Relaxed structures: GaAlN2

The outermost plane of Ga on both faces of a (11-20) film of GaAlN2 was replaced by B, Sc or In. The film has 20 atoms in its cell. They relaxed, at the in-plane lattice that an earlier step gave it.

A (11-20) film of GaAlN2, about 8 Å thick, relaxed in PBE (VASP):
20
Lattice="5.1427 0 0 0 5.4926 0 0 0 19.3432" pbc="T T F"
N 1.878 2.722 6.44
N 4.513 4.568 6.561
Al 0.111 2.927 6.733
Ga 2.679 4.393 6.669
Ga 2.562 1.825 8.02
N 1.888 0.005 8.058
Al 5.123 0.02 8.054
N 4.547 1.834 8.086
N 1.906 2.733 9.672
Al 5.133 2.766 9.672
Ga 2.575 4.577 9.672
N 4.562 4.604 9.672
N 1.888 0.005 11.285
Al 5.123 0.02 11.289
Ga 2.562 1.825 11.323
N 4.547 1.834 11.257
Al 0.111 2.927 12.61
Ga 2.679 4.393 12.674
N 4.513 4.568 12.782
N 1.878 2.722 12.903

A (11-20) film of GaAlN2, about 8 Å thick, with B for the outermost Ga, relaxed in PBE (VASP):
20
Lattice="5.1427 0 0 0 5.4926 0 0 0 19.4589" pbc="T T F"
N 1.904 3.128 6.782
Al 0.091 3.024 6.865
N 4.127 4.465 6.853
B 2.693 4.341 7.084
Ga 2.617 1.795 8.032
N 1.967 5.398 7.983
N 4.618 1.788 8.128
Al 5.137 5.469 8.106
N 1.986 2.635 9.729
Al 0.07 2.711 9.729
Ga 2.624 4.51 9.729
N 4.645 4.563 9.729
N 4.618 1.788 11.331
Ga 2.617 1.795 11.426
Al 5.137 5.469 11.353
N 1.967 5.398 11.476
B 2.693 4.341 12.375
Al 0.091 3.024 12.593
N 4.127 4.465 12.606
N 1.904 3.128 12.676

A (11-20) film of GaAlN2, about 8 Å thick, with Sc for the outermost Ga, relaxed in PBE (VASP):
20
Lattice="5.1427 0 0 0 5.4926 0 0 0 19.4589" pbc="T T F"
Sc 2.535 4.605 6.351
N 1.9 2.685 6.476
N 4.551 4.549 6.585
Al 0.125 2.899 6.828
Ga 2.567 1.825 8.09
N 1.913 5.474 8.129
Al 5.14 5.477 8.125
N 4.554 1.805 8.155
Al 0 2.738 9.729
N 1.91 2.725 9.729
Ga 2.583 4.568 9.729
N 4.573 4.566 9.729
N 4.554 1.805 11.304
N 1.913 5.474 11.33
Al 5.14 5.477 11.334
Ga 2.567 1.825 11.369
Al 0.125 2.899 12.631
N 4.551 4.549 12.874
N 1.9 2.685 12.983
Sc 2.535 4.605 13.108

A (11-20) film of GaAlN2, about 8 Å thick, with In for the outermost Ga, relaxed in PBE (VASP):
20
Lattice="5.1427 0 0 0 5.4926 0 0 0 19.4589" pbc="T T F"
N 1.859 2.533 6.401
In 2.596 4.509 6.423
N 4.683 4.583 6.548
Al 0.12 2.874 6.775
Al 5.127 0.026 8.123
Ga 2.546 1.847 8.093
N 4.525 1.842 8.15
N 1.873 0.044 8.174
N 1.886 2.769 9.729
Al 5.117 2.778 9.729
Ga 2.571 4.596 9.729
N 4.545 4.605 9.729
N 1.873 0.044 11.284
Al 5.127 0.026 11.336
N 4.525 1.842 11.309
Ga 2.546 1.847 11.366
Al 0.12 2.874 12.684
N 4.683 4.583 12.911
In 2.596 4.509 13.036
N 1.859 2.533 13.058
